Relaxed structures: InCdGaF6

One point defect at a time was put into InCdGaF6: F vacancy; F interstitial; H interstitial. The perfect cell has 27 atoms. Its lattice was held, and the atoms relaxed.

A neutral F vacancy in InCdGaF6 (P312), 27-atom cell, spin-polarized, relaxed in r2SCAN:
26
Lattice="2.8032 -4.8554 -5.6391 -5.6065 0 -5.6391 2.8032 4.8554 -5.6391" pbc="T T T"
F -1.168 1.51 -12.531
F -0.704 -1.793 -12.402
Cd 0.313 0.059 -11.477
Ga -2.661 1.551 -11.374
Ga -0.065 -3.238 -11.326
Cd 5.496 -0.04 -11.244
Ga 2.681 1.669 -11.01
F -1.684 0.291 -10.361
F 0.695 -1.876 -10.264
F -1.955 3.001 -10.294
F -1.631 -3.351 -10.228
F 3.594 0.308 -10.006
F 1.151 1.764 -9.853
In -2.716 -1.456 -8.499
In -0.136 3.362 -8.538
In 2.788 -1.689 -8.355
F 1.997 0.222 -6.757
F -3.81 0.356 -6.762
F -1.3 1.447 -6.78
F 2.119 2.961 -6.71
F 1.276 -3.505 -6.631
F -0.801 -1.833 -6.542
Cd 0.025 0.061 -5.644
F -2 0.259 -4.629
F 1.425 1.425 -4.579
F 0.747 -1.767 -4.492

A neutral F vacancy in InCdGaF6 (P312), 27-atom cell, spin-polarized, relaxed in PBEsol (doubtful):
26
Lattice="2.8034 -4.8556 -5.6014 -5.6068 0 -5.6014 2.8034 4.8556 -5.6014" pbc="T T T"
F -1.165 1.543 -12.429
F -0.697 -1.798 -12.334
Cd 0.31 0.062 -11.426
Ga -2.676 1.557 -11.273
Ga -0.048 -3.233 -11.24
Cd 5.513 -0.031 -11.164
Ga 2.691 1.666 -10.967
F -1.698 0.281 -10.269
F 0.722 -1.854 -10.185
F -1.991 3.015 -10.167
F -1.625 -3.345 -10.137
F 3.581 0.277 -9.965
F 1.105 1.761 -9.856
In -2.714 -1.462 -8.443
In -0.147 3.326 -8.419
In 2.778 -1.707 -8.327
F 1.984 0.235 -6.716
F -3.787 0.341 -6.712
F -1.271 1.462 -6.749
F 2.096 2.977 -6.655
F 1.302 -3.516 -6.627
F -0.776 -1.831 -6.56
Cd 0.025 0.048 -5.607
F -1.975 0.275 -4.568
F 0.747 -1.777 -4.458
F 1.39 1.425 -4.517

A neutral F interstitial in InCdGaF6 (P312), 27-atom cell, spin-polarized, relaxed in r2SCAN:
28
Lattice="2.8032 -4.8554 -5.6391 -5.6065 0 -5.6391 2.8032 4.8554 -5.6391" pbc="T T T"
Cd -0.172 -0.076 -16.328
F -0.624 -0.357 -14.062
F 2.027 0.321 -12.591
F -1.326 1.681 -12.488
F -1.231 -2.104 -12.305
Cd -0.017 -0.111 -11.83
Ga 2.665 1.614 -11.365
Ga -2.739 1.588 -11.264
Ga -0.187 -3.357 -11.184
F 0.934 1.575 -10.619
F 0.633 -1.81 -10.527
F -1.846 0.129 -10.503
F 3.13 0.155 -10.114
F -1.992 2.818 -10.05
F -1.582 -3.342 -9.91
In 0.154 3.145 -8.596
In -2.883 -1.412 -8.411
In 3.043 -1.208 -8.27
F -0.568 -1.799 -6.913
F 2.013 0.219 -6.922
F -1.561 1.285 -6.799
F -3.914 0.075 -6.358
F 1.982 3.044 -6.401
F 1.619 -3.391 -6.329
Cd -0.087 0.003 -5.709
F 1.318 1.257 -4.586
F 0.356 -1.865 -4.508
F -1.947 0.303 -4.457

A neutral F interstitial in InCdGaF6 (P312), 27-atom cell, spin-polarized, relaxed in PBEsol:
28
Lattice="2.8034 -4.8556 -5.6014 -5.6068 0 -5.6014 2.8034 4.8556 -5.6014" pbc="T T T"
Cd -0.154 -0.071 -16.257
F -0.598 -0.332 -13.974
F 1.996 0.307 -12.525
F -1.33 1.674 -12.403
F -1.204 -2.097 -12.227
Cd -0.037 -0.101 -11.717
Ga 2.666 1.602 -11.3
Ga -2.77 1.59 -11.194
Ga -0.16 -3.353 -11.1
F 0.953 1.55 -10.496
F 0.637 -1.794 -10.415
F -1.888 0.123 -10.406
F 3.159 0.114 -10.085
F -2.013 2.83 -9.985
F -1.591 -3.336 -9.847
In 0.114 3.155 -8.485
In -2.877 -1.447 -8.371
In 3.069 -1.196 -8.228
F -0.605 -1.799 -6.867
F 1.975 0.227 -6.88
F -1.507 1.313 -6.743
F 1.97 3.053 -6.408
F 1.614 -3.409 -6.346
F -3.88 0.081 -6.342
Cd -0.087 -0.018 -5.649
F 0.407 -1.882 -4.479
F 1.274 1.295 -4.54
F -1.933 0.306 -4.397

A neutral H interstitial in InCdGaF6 (P312), 27-atom cell, spin-polarized, relaxed in r2SCAN:
{"group": "R32", "cell": {"a": 9.711, "c": 16.917}, "sites": [["Cd", "3a", 0, 0, 0], ["Cd", "6c", 0, 0, 0.3847], ["F", "18f", 0.0543, 0.8358, 0.0715], ["F", "18f", 0.0612, 0.5529, 0.0761], ["F", "18f", 0.0931, 0.8785, 0.7011], ["Ga", "9d", 0, 0.6598, 0], ["H", "3b", 0, 0, 0.5], ["In", "9e", 0, 0.347, 0.5]]}

A neutral H interstitial in InCdGaF6 (P312), 27-atom cell, spin-polarized, relaxed in PBEsol:
{"group": "R32", "cell": {"a": 9.711, "c": 16.804}, "sites": [["Cd", "3a", 0, 0, 0], ["Cd", "6c", 0, 0, 0.3809], ["F", "18f", 0.0579, 0.8394, 0.0718], ["F", "18f", 0.068, 0.5582, 0.0758], ["F", "18f", 0.0931, 0.8773, 0.7055], ["Ga", "9d", 0, 0.6617, 0], ["H", "3b", 0, 0, 0.5], ["In", "9e", 0, 0.3502, 0.5]]}
